Relaxed structures: InBO3

Biaxial strain was applied to InBO3 in the (0001) plane. Positive strain is tensile. The atoms and the rest of the lattice relaxed, so that the only stress is the imposed one.

InBO3 (R-3c), relaxed in PBE (SIESTA):
{"group": "R-3c", "cell": {"a": 4.918, "c": 15.752}, "sites": [["B", "6a", 0, 0, 0.25], ["In", "6b", 0, 0, 0], ["O", "18e", 0, 0.2833, 0.25]]}

InBO3 (R-3c), -0.5% biaxial strain in the (0001) plane, relaxed in PBEsol (VASP):
{"group": "R-3c", "cell": {"a": 4.832, "c": 15.542}, "sites": [["B", "6a", 0, 0, 0.25], ["In", "6b", 0, 0, 0], ["O", "18e", 0, 0.2858, 0.25]]}

InBO3 (R-3c), -0.5% biaxial strain in the (0001) plane, relaxed in PBE (SIESTA):
{"group": "R-3c", "cell": {"a": 4.894, "c": 15.847}, "sites": [["B", "6a", 0, 0, 0.25], ["In", "6b", 0, 0, 0], ["O", "18e", 0, 0.2844, 0.75]]}

InBO3 (R-3c), -1% biaxial strain in the (0001) plane, relaxed in PBEsol (VASP):
{"group": "R-3c", "cell": {"a": 4.808, "c": 15.64}, "sites": [["B", "6a", 0, 0, 0.25], ["In", "6b", 0, 0, 0], ["O", "18e", 0, 0.2869, 0.75]]}

InBO3 (R-3c), -1% biaxial strain in the (0001) plane, relaxed in PBE (SIESTA):
{"group": "R-3c", "cell": {"a": 4.869, "c": 15.941}, "sites": [["B", "6a", 0, 0, 0.25], ["In", "6b", 0, 0, 0], ["O", "18e", 0, 0.2855, 0.75]]}

InBO3 (R-3c), -1.5% biaxial strain in the (0001) plane, relaxed in PBEsol (VASP):
{"group": "R-3c", "cell": {"a": 4.783, "c": 15.739}, "sites": [["B", "6a", 0, 0, 0.25], ["In", "6b", 0, 0, 0], ["O", "18e", 0, 0.288, 0.25]]}

InBO3 (R-3c), -1.5% biaxial strain in the (0001) plane, relaxed in PBE (SIESTA):
{"group": "R-3c", "cell": {"a": 4.845, "c": 16.039}, "sites": [["B", "6a", 0, 0, 0.25], ["In", "6b", 0, 0, 0], ["O", "18e", 0, 0.2866, 0.25]]}

InBO3 (R-3c), -1.5% biaxial strain in the (0001) plane, other dimensions held, relaxed in PBEsol (VASP):
{"group": "R-3c", "cell": {"a": 4.783, "c": 15.446}, "sites": [["B", "6a", 0, 0, 0.25], ["In", "6b", 0, 0, 0], ["O", "18e", 0, 0.2874, 0.25]]}

InBO3 (R-3c), -1.5% biaxial strain in the (0001) plane, other dimensions held, relaxed in PBE (SIESTA):
{"group": "R-3c", "cell": {"a": 4.845, "c": 15.751}, "sites": [["B", "6a", 0, 0, 0.25], ["In", "6b", 0, 0, 0], ["O", "18e", 0, 0.2861, 0.25]]}
